Relaxed structures: RuNiAl2

Shear strain was applied to RuNiAl2 between [100] and [001]. The strain is the decrease of the right angle between them, in hundredths of a radian. Only the atoms relaxed in the strained cells.

RuNiAl2 (P4/mmm), relaxed in PBE (VASP):
{"group": "P4/mmm", "cell": {"a": 3.002, "c": 5.727}, "sites": [["Al", "2g", 0, 0, 0.2504], ["Ni", "1c", 0.5, 0.5, 0], ["Ru", "1d", 0.5, 0.5, 0.5]]}

RuNiAl2 (P4/mmm), +1.5% shear strain between [100] and [001], relaxed in PBE (VASP):
{"group": "P2/m", "cell": {"a": 3.002, "b": 3.002, "c": 5.727, "beta": 90.86}, "sites": [["Al", "2m", 0.0022, 0, 0.7496], ["Ni", "1e", 0.5, 0.5, 0], ["Ru", "1h", 0.5, 0.5, 0.5]]}

RuNiAl2 (P4/mmm), +3% shear strain between [100] and [001], relaxed in PBE (VASP):
{"group": "P2/m", "cell": {"a": 3.002, "b": 3.002, "c": 5.727, "beta": 91.72}, "sites": [["Al", "2m", 0.0045, 0, 0.7496], ["Ni", "1e", 0.5, 0.5, 0], ["Ru", "1h", 0.5, 0.5, 0.5]]}

RuNiAl2 (P4/mmm), +4.5% shear strain between [100] and [001], relaxed in PBE (VASP):
{"group": "P2/m", "cell": {"a": 3.003, "b": 3.002, "c": 5.728, "beta": 92.58}, "sites": [["Al", "2m", 0.0067, 0, 0.7495], ["Ni", "1e", 0.5, 0.5, 0], ["Ru", "1h", 0.5, 0.5, 0.5]]}
